Computed properties of InGa2AlO6 (P1)

InGa2AlO6 was derived from In3AlO6 (R-3) by replacing 66.7% of the In by Ga in an ordered pattern.

Method
Our DFT code relaxed the cell in HSE06, with our DFT code's soft PAW datasets, plane waves to 420 eV, Gaussian smearing of 0.02 eV, and energies, forces and stresses corrected to twice the k-points along each axis by r2SCAN's change. A copy was also relaxed with r2SCAN (our DFT code).

Computing times, on virtual CPUs of a shared AMD EPYC server
Method | k-points | One run
HSE06 (our DFT code) | 3×3×3 | 80 s on 2 CPUs
r2SCAN (our DFT code) | 4×4×4 | 94 s on 1 CPU
r2SCAN+D3(BJ) (our DFT code) | 4×4×4 | 92 s on 1 CPU
PBE0 (our DFT code) | 3×3×3 | 80 s on 2 CPUs
One run is the wall time to compute the 20-atom cell from scratch, at fixed geometry with those k-points, plus any analysis of its bands, orbitals and charges, which differs between methods. Semilocal runs correct the energies, forces and stresses of HSE06 (our DFT code) and PBE0 (our DFT code) for a coarse k-mesh, and a single run's time leaves them out.

The HSE06 k-mesh is coarse, which can put its gap about 0.05 eV off.

Properties
Property | HSE06 | r2SCAN
Band gap (eV) | 4.16 | 3.12
Formation energy (eV/atom) | −2.101 | −2.262
Volume per atom (Å³) | 10.34 | 10.37

In HSE06 the gap is indirect. TM in the program VASP has no result, as its relaxation didn't settle in 14 steps.

Stability
At 0 K, HSE06 finds no imaginary vibration at the zone centre. Its HSE06 energy of mixing from In3AlO6 and Ga3AlO6 in the R-3 structure is +26 meV/atom.

Structure
The crystal is triclinic (P1). Its primitive cell in fractional coordinates:
a, b, c = 5.936, 5.964, 5.843 Å; α, β, γ = 90.9°, 90.79°, 91.03°
O 0.44 0.5934 0.1994
O 0.5941 0.4187 0.8026
O 0.2003 0.4512 0.572
O 0.8062 0.5872 0.4098
O 0.5591 0.1973 0.4318
O 0.4332 0.8089 0.5817
O 0.8951 0.0261 0.6963
O 0.1094 0.9407 0.3052
O 0.693 0.9079 0.0541
O 0.308 0.0795 0.9541
O 0.0233 0.6959 0.9001
O 0.9448 0.2967 0.0819
Al 0.9985 0.9926 0.0008
Al 0.506 0.5097 0.5022
In 0.2528 0.4329 0.9433
In 0.936 0.2498 0.4345
Ga 0.7472 0.5747 0.0532
Ga 0.0495 0.7473 0.5634
Ga 0.4368 0.9406 0.2593
Ga 0.5668 0.0489 0.7543